Computed properties of Ba2Cl3F (Pmc21)

This crystal was built from BaBr2 (Pnma) by replacing Br by F, then replacing 75% of the F by Cl in an ordered pattern.

We optimised the atoms and lattice with plane-wave PBEsol, keeping the symmetry.

Computing times, on virtual CPUs of a shared Intel Xeon (Granite Rapids) server
Method | k-points | One run
PBEsol | 4×7×4 | 62 s on 1 CPU
One run is the wall time to compute the 12-atom cell from scratch, at fixed geometry with those k-points, plus any analysis of its bands, orbitals and charges, which differs between methods.

The crystal is orthorhombic (Pmc21). Its primitive cell in extended XYZ format, in Å:
12
Lattice="7.6333 0 0 0 4.5735 0 0 0 8.6878" pbc="T T T"
Cl 0.073 1.143 1.719
Cl 7.567 3.43 7.442
Cl 3.889 1.143 2.624
Cl 3.75 3.43 5.589
Cl 5.005 1.143 7.964
Cl 1.189 1.143 5.067
F 2.721 3.43 0.692
F 6.538 3.43 3.652
Ba 2.022 1.143 8.005
Ba 5.512 3.43 1.157
Ba 5.839 1.143 5.027
Ba 1.695 3.43 3.187

Band gap (eV): PBEsol gives 4.92
Formation energy (eV/atom): PBEsol gives −2.948
Volume per atom (Å³): PBEsol gives 25.28
Mean static permittivity: PBEsol gives 11.6
Bulk modulus (GPa): PBEsol gives 36
Harmonic-mean electron mass (m_e): PBEsol gives 0.810
Long-wavelength refractive index: PBEsol gives 1.81
Shear modulus (GPa): PBEsol gives 11
Debye temperature from elasticity (K): PBEsol gives 179

In PBEsol the gap is nearly direct; the valence edge is mainly Cl p; the conduction edge is mainly Ba d.

At 0 K, PBEsol finds no imaginary vibration at the zone centre. Its PBEsol energy of mixing from BaF2 and BaCl2 in the Pnma structure is +9 meV/atom.